Hf4PtPd (P4/mmm)

The starting structure is a calculated one from the Alexandria database (agm005932755).

How was it computed?
The geometry is from r2SCAN (our DFT code, 500 eV cutoff) under symmetry constraints. Values from PBEsol (our DFT code), the machine-learned potential PET-OMat-S and SCAN (VASP) follow a separate relaxation.

Computing times, on virtual CPUs of a shared AMD EPYC server
Method | k-points | One run
r2SCAN (our DFT code) | 12×12×4 | 73 s on 1 CPU
r2SCAN (VASP) | 12×12×4 | not given
PBEsol (our DFT code) | 12×12×4 | 50 s on 1 CPU
SCAN (VASP) | 12×12×4 | not given
v2-sregTM (VASP) | 12×12×4 | not given
HSE06 (our DFT code) | 11×11×4 | 37 s on 12 CPUs
PET-OMat-S | n/a | under 1 s on 1 CPU
One run is the wall time to compute the 6-atom cell from scratch, at fixed geometry with those k-points, plus any analysis of its bands, orbitals and charges, which differs between methods.

The density of states is a broadened average over interpolated bands, and can be 20% or more from the value at the Fermi level itself. The k-mesh alone can make changes of about 3% in the density of states, so its trend here is hardly resolved.

Where are the atoms?
{"space_group": "P4/mmm (No. 123)", "abc_angstrom": [3.285, 3.285, 10.713], "angles": [90, 90, 90], "sites": [["Pd", "1a", 0, 0, 0], ["Hf", "2g", 0, 0, 0.3439], ["Hf", "2h", 0.5, 0.5, 0.1591], ["Pt", "1d", 0.5, 0.5, 0.5]]}

What does the calculation predict?
Property | r2SCAN | PBEsol | PET-OMat-S | SCAN
Formation energy (eV/atom) | −0.659 | −0.634 | −0.644 | −0.753
Bulk modulus (GPa) | n/a | 156 | 139 | n/a
Density of states within 0.4 eV of E_F (states/eV per atom) | 0.57 | 0.59 | n/a | 0.55
Shear modulus (GPa) | n/a | 68 | 47 | n/a

What is known of its stability?
At 0 K, PBEsol finds no imaginary vibration at the zone centre.